Relaxed structures: Ba2CaTi3O9

Biaxial strain was applied to Ba2CaTi3O9 in the (001) plane. Positive strain is tensile. The atoms and the rest of the lattice relaxed, so that the only stress is the imposed one.

Ba2CaTi3O9 (P4/mmm), unstable to distortion according to a learned potential, relaxed in PBE (Quantum ESPRESSO):
{"group": "P4/mmm", "cell": {"a": 3.981, "c": 11.933}, "sites": [["Ba", "2h", 0.5, 0.5, 0.1707], ["Ca", "1d", 0.5, 0.5, 0.5], ["O", "1b", 0, 0, 0.5], ["O", "2f", 0, 0.5, 0], ["O", "2g", 0, 0, 0.1698], ["O", "4i", 0, 0.5, 0.3446], ["Ti", "1a", 0, 0, 0], ["Ti", "2g", 0, 0, 0.3406]]}

Ba2CaTi3O9 (P4/mmm), +0.5% biaxial strain in the (001) plane, relaxed in PBE (Quantum ESPRESSO):
{"group": "P4/mmm", "cell": {"a": 4.001, "c": 11.893}, "sites": [["Ba", "2h", 0.5, 0.5, 0.1707], ["Ca", "1d", 0.5, 0.5, 0.5], ["O", "1b", 0, 0, 0.5], ["O", "2f", 0, 0.5, 0], ["O", "2g", 0, 0, 0.1697], ["O", "4i", 0, 0.5, 0.3446], ["Ti", "1a", 0, 0, 0], ["Ti", "2g", 0, 0, 0.3405]]}

Ba2CaTi3O9 (P4/mmm), +1% biaxial strain in the (001) plane, relaxed in PBE (Quantum ESPRESSO):
{"group": "P4/mmm", "cell": {"a": 4.021, "c": 11.854}, "sites": [["Ba", "2h", 0.5, 0.5, 0.1706], ["Ca", "1d", 0.5, 0.5, 0.5], ["O", "1b", 0, 0, 0.5], ["O", "2f", 0, 0.5, 0], ["O", "2g", 0, 0, 0.1696], ["O", "4i", 0, 0.5, 0.3445], ["Ti", "1a", 0, 0, 0], ["Ti", "2g", 0, 0, 0.3403]]}

Ba2CaTi3O9 (P4/mmm), +1.5% biaxial strain in the (001) plane, relaxed in PBE (Quantum ESPRESSO):
{"group": "P4/mmm", "cell": {"a": 4.041, "c": 11.817}, "sites": [["Ba", "2h", 0.5, 0.5, 0.1706], ["Ca", "1d", 0.5, 0.5, 0.5], ["O", "1b", 0, 0, 0.5], ["O", "2f", 0, 0.5, 0], ["O", "2g", 0, 0, 0.1695], ["O", "4i", 0, 0.5, 0.3445], ["Ti", "1a", 0, 0, 0], ["Ti", "2g", 0, 0, 0.3402]]}

Ba2CaTi3O9 (P4/mmm), +1.5% biaxial strain in the (001) plane, other dimensions held, relaxed in PBE (Quantum ESPRESSO):
{"group": "P4/mmm", "cell": {"a": 4.041, "c": 11.933}, "sites": [["Ba", "2h", 0.5, 0.5, 0.1705], ["Ca", "1d", 0.5, 0.5, 0.5], ["O", "1b", 0, 0, 0.5], ["O", "2f", 0, 0.5, 0], ["O", "2g", 0, 0, 0.1696], ["O", "4i", 0, 0.5, 0.3445], ["Ti", "1a", 0, 0, 0], ["Ti", "2g", 0, 0, 0.3406]]}
